Relaxed structures: LaYO3

Biaxial strain was applied to LaYO3 in the (0001) plane. Positive strain is tensile. Indices refer to the conventional cell of the ordered crystal (P-3m1). The atoms and the rest of the lattice relaxed, so that the only stress is the imposed one.

LaYO3 (P-3m1), -1.6% biaxial strain in the (0001) plane, relaxed in LDA:
{"group": "P-3m1", "cell": {"a": 3.692, "c": 11.892}, "sites": [["La", "2d", "1/3", "2/3", 0.1355], ["O", "2c", 0, 0, 0.2642], ["O", "2d", "1/3", "2/3", 0.4293], ["O", "2d", "1/3", "2/3", 0.9275], ["Y", "2d", "1/3", "2/3", 0.6179]]}

LaYO3 (P-3m1), -0.8% biaxial strain in the (0001) plane, relaxed in LDA:
{"group": "P-3m1", "cell": {"a": 3.722, "c": 11.781}, "sites": [["La", "2d", "1/3", "2/3", 0.1356], ["O", "2c", 0, 0, 0.2642], ["O", "2d", "1/3", "2/3", 0.4286], ["O", "2d", "1/3", "2/3", 0.9266], ["Y", "2d", "1/3", "2/3", 0.618]]}

LaYO3 (P-3m1), +0.8% biaxial strain in the (0001) plane, relaxed in LDA:
{"group": "P-3m1", "cell": {"a": 3.782, "c": 11.549}, "sites": [["La", "2d", "1/3", "2/3", 0.1359], ["O", "2c", 0, 0, 0.264], ["O", "2d", "1/3", "2/3", 0.4271], ["O", "2d", "1/3", "2/3", 0.9247], ["Y", "2d", "1/3", "2/3", 0.6183]]}

LaYO3 (P-3m1), +1.6% biaxial strain in the (0001) plane, relaxed in LDA:
{"group": "P-3m1", "cell": {"a": 3.812, "c": 11.429}, "sites": [["La", "2d", "1/3", "2/3", 0.1361], ["O", "2c", 0, 0, 0.264], ["O", "2d", "1/3", "2/3", 0.4262], ["O", "2d", "1/3", "2/3", 0.9238], ["Y", "2d", "1/3", "2/3", 0.6185]]}

LaYO3 (P-3m1), +1.6% biaxial strain in the (0001) plane, other dimensions held, relaxed in LDA:
{"group": "P-3m1", "cell": {"a": 3.812, "c": 11.666}, "sites": [["La", "2d", "1/3", "2/3", 0.1351], ["O", "2c", 0, 0, 0.2639], ["O", "2d", "1/3", "2/3", 0.4276], ["O", "2d", "1/3", "2/3", 0.9246], ["Y", "2d", "1/3", "2/3", 0.6175]]}
